Relaxed structures: Fe6PdNi5

One point defect at a time was put into Fe6PdNi5: Fe vacancy (next to 4 Fe, 6 Ni and 2 Pd); O interstitial. The perfect cell has 36 atoms. Its lattice was held, and the atoms relaxed.

Fe6PdNi5 (Cmmm), spin-polarized, relaxed in r2SCAN:
{"group": "Cmmm", "cell": {"a": 3.574, "b": 10.823, "c": 7.192}, "sites": [["Fe", "4k", 0, 0, 0.2394], ["Fe", "8n", 0, 0.3305, 0.2449], ["Ni", "2b", 0, 0.5, 0], ["Ni", "4i", 0, 0.1669, 0], ["Ni", "4j", 0, 0.1707, 0.5], ["Pd", "2c", 0, 0.5, 0.5]]}

A neutral Fe vacancy (next to 4 Fe, 6 Ni and 2 Pd) in Fe6PdNi5 (Cmmm), 36-atom cell, spin-polarized, relaxed in r2SCAN:
{"group": "Cmm2", "cell": {"a": 10.721, "b": 10.823, "c": 7.192}, "sites": [["Fe", "2a", 0, 0, 0.7635], ["Fe", "4d", 0.1673, 0.5, 0.2407], ["Fe", "4d", 0.1734, 0.5, 0.7582], ["Fe", "4e", 0, 0.3315, 0.7579], ["Fe", "4e", 0, 0.3342, 0.2445], ["Fe", "8f", 0.1586, 0.1654, 0.2437], ["Fe", "8f", 0.1664, 0.1705, 0.7547], ["Ni", "2b", 0, 0.5, 0.9976], ["Ni", "4d", 0.1633, 0, 0.0039], ["Ni", "4e", 0, 0.168, 0.0009], ["Ni", "4e", 0, 0.1772, 0.5038], ["Ni", "8f", 0.1688, 0.3333, 0.0042], ["Ni", "8f", 0.1701, 0.3313, 0.4947], ["Pd", "2b", 0, 0.5, 0.5038], ["Pd", "4d", 0.1568, 0, 0.4929]]}

A neutral O interstitial in Fe6PdNi5 (Cmmm), 36-atom cell, spin-polarized, relaxed in r2SCAN:
{"group": "Cmmm", "cell": {"a": 10.721, "b": 10.823, "c": 7.192}, "sites": [["Fe", "4k", 0, 0, 0.2281], ["Fe", "8n", 0, 0.3297, 0.2437], ["Fe", "8o", 0.1605, 0.5, 0.2339], ["Fe", "16r", 0.1698, 0.1697, 0.2411], ["Ni", "2b", 0, 0.5, 0], ["Ni", "4g", 0.1696, 0, 0], ["Ni", "4i", 0, 0.1671, 0], ["Ni", "4j", 0, 0.1739, 0.5], ["Ni", "8p", 0.1651, 0.3324, 0], ["Ni", "8q", 0.1618, 0.3259, 0.5], ["O", "2d", 0, 0, 0.5], ["Pd", "2c", 0, 0.5, 0.5], ["Pd", "4h", 0.1904, 0, 0.5]]}
